Computed properties of Ag3AuC4N4S4 (Pm)

Ag3AuC4N4S4 was derived from AgCNS (Pnnm) by replacing 25% of the Ag by Au in an ordered pattern.

Method
Structure relaxed by PBEsol in our DFT code. Relaxed separately: the hybrid HSE06 (our DFT code) and the machine-learned potential PET-OMAD-S+D3(BJ).

Computing times, on virtual CPUs of a shared AMD EPYC server
Method | k-points | One run
PBEsol (our DFT code) | 4×2×6 | 45 s on 1 CPU
r2SCAN (our DFT code) | 4×2×6 | 53 s on 1 CPU
HSE06 (our DFT code) | 3×2×5 | 1.7 min on 2 CPUs
HSE06 (Quantum ESPRESSO) | 2×1×4 | not given
PET-OMAD-S+D3(BJ) | n/a | under 1 s on 1 CPU
One run is the wall time to compute the 16-atom cell from scratch, at fixed geometry with those k-points, plus any analysis of its bands, orbitals and charges, which differs between methods. Semilocal runs correct the energies, forces and stresses of HSE06 (our DFT code) for a coarse k-mesh, and a single run's time leaves them out.

A machine-learned potential finds that this structure, once disturbed, distorts and gains at least 27 meV per atom. The formation energy's elemental references include diamond-cubic C and the S8 molecule. The HSE06 k-mesh is coarse, which can put its gap about 0.05 eV off.

Properties
Property | Method and value
Band gap (eV) | PBEsol gives 1.69, HSE06 gives 2.89
Formation energy (eV/atom) | PBEsol gives 0.319, HSE06 gives 0.258, PET-OMAD-S+D3(BJ) gives 0.327
Volume per atom (Å³) | PBEsol gives 19.91, HSE06 gives 22.27, PET-OMAD-S+D3(BJ) gives 17.46
Harmonic-mean electron mass (m_e) | PBEsol gives 0.702, HSE06 gives 0.662

In PBEsol the gap is direct; the valence edge is mainly S p and Au d.

Stability
At 0 K, PBEsol finds it unstable, with imaginary vibration at the zone centre (down to 69i cm⁻¹). In PBEsol it is unstable against its elements.

Structure
The crystal is monoclinic (Pm). Its primitive cell in extended XYZ format, in Å:
16
Lattice="6.9883 0.072 0 0.1127 11.2825 0 0 0 4.0398" pbc="T T T"
C 2.464 9.972 0
C 4.627 1.424 0
C 5.947 7.056 2.02
C 1.223 4.291 2.02
N 1.903 11.001 0
N 5.156 0.377 0
N 5.364 6.038 2.02
N 1.801 5.311 2.02
S 3.253 8.515 0
S 3.879 2.898 0
S 6.753 8.505 2.02
S 0.424 2.833 2.02
Au 1.202 1.681 0
Ag 5.677 9.578 0
Ag 4.943 3.947 2.02
Ag 2.191 7.409 2.02